Computed properties of CdTiSb2 (P3m1)

CdTiSb2 was built from CdZrSb2 (P3m1; itself made from InN by substitution) by replacing Zr by Ti.

Method
Structure relaxed by PBE in the program VASP. Relaxed separately: the machine-learned potential MACE-MPA-0.

Computing times, on virtual CPUs of a shared server
Method | k-points | Work | Runs | Total CPU time
PBE (VASP) | 10×10×7 | 6 cells of 4 atoms, relaxed | 46 | 52 min
SCAN (VASP) | 10×10×7 | 6 cells of 4 atoms, fixed geometry | 20 | 56 min
This crystal was computed as one of a series. A total includes any relaxation, mostly from another method's geometry, and further runs for band edges, spin states, other properties or references, whose cells and meshes can differ.

The Fermi velocity is from interpolated bands, which at times puts it 10 to 20% too low.

Structure
data_CdTiSb2
_symmetry_space_group_name_H-M 'P3m1'
_symmetry_Int_Tables_number 156
_cell_length_a 4.596
_cell_length_b 4.596
_cell_length_c 6.251
_cell_angle_alpha 90
_cell_angle_beta 90
_cell_angle_gamma 120
loop_
_atom_site_label
_atom_site_fract_x
_atom_site_fract_y
_atom_site_fract_z
Ti1 0 0 0.6568
Cd1 0.3333 0.6667 0.9565
Sb1 0 0 0.1155
Sb2 0.3333 0.6667 0.5112

Properties
Property | PBE | MACE-MPA-0
Formation energy (eV/atom) | 0.039 | 0.034
Volume per atom (Å³) | 28.59 | 29.01
Mean Fermi velocity (10⁵ m/s) | 2.1 | n/a

It has no band gap in PBE, and the states at the Fermi level are mainly Ti d.

Stability
At 0 K, MACE-MPA-0 finds almost no stiffness against one strain. In PBE it is unstable against its elements.